Trigonal NiGe4 from first principles

NiGe4 was derived from IrSn4 (P3121) by replacing Ir by Ni, then replacing Sn by Ge.

How was it computed?
r2SCAN: meta-GGA DFT, gave the structure
HSE06: hybrid DFT, relaxed for itself
PBEsol: plane-wave DFT, relaxed for itself
SevenNet-l3i5: machine-learned potential, relaxed for itself

Computing times, on virtual CPUs of a shared AMD EPYC server
Method | k-points | One run
r2SCAN | 6×6×4 | 2 min on 1 CPU
PBEsol | 6×6×4 | 78 s on 1 CPU
r2SCAN (second run) | 6×6×4 | 78 s on 1 CPU
HSE06 | 6×6×4 | 2.6 min on 8 CPUs
SevenNet-l3i5 | n/a | under 1 s on 1 CPU
One run is the wall time to compute the 15-atom cell from scratch, at fixed geometry with those k-points, plus any analysis of its bands, orbitals and charges, which differs between methods.

The properties listed below are for a state with no moment on Ni. HSE06 tends to make a metal's bands too wide and its moments too large, so a GGA is often nearer to measurement. The density of states is a broadened average over interpolated bands, and can be 20% or more from the value at the Fermi level itself.

What does the calculation predict?
Method | Formation energy (eV/atom) | Volume per atom (Å³) | Bulk modulus (GPa) | Density of states within 0.4 eV of E_F (states/eV per atom)
r2SCAN | 0.112 | 16.68 | n/a | 0.36
HSE06 | 0.062 | 16.55 | n/a | 0.31
PBEsol | −0.064 | 16.36 | n/a | 0.38
SevenNet-l3i5 | −0.026 | 17.00 | 85 | n/a

It has no band gap in r2SCAN, and the states at the Fermi level are mainly Ge p and Ni d. It has none in HSE06 either.

What is known of its stability?
At 0 K, SevenNet-l3i5 finds no imaginary vibration in a supercell of 60 atoms. In r2SCAN it is unstable against its elements.

Where are the atoms?
data_NiGe4
_symmetry_space_group_name_H-M 'P3121'
_symmetry_Int_Tables_number 152
_cell_length_a 6.104
_cell_length_b 6.104
_cell_length_c 7.754
_cell_angle_alpha 90
_cell_angle_beta 90
_cell_angle_gamma 120
loop_
_atom_site_label
_atom_site_fract_x
_atom_site_fract_y
_atom_site_fract_z
Ge1 0 0.0738 0.1667
Ge2 0 0.6184 0.1667
Ge3 0.4947 0.2341 0.0567
Ni1 0.3113 0 0.3333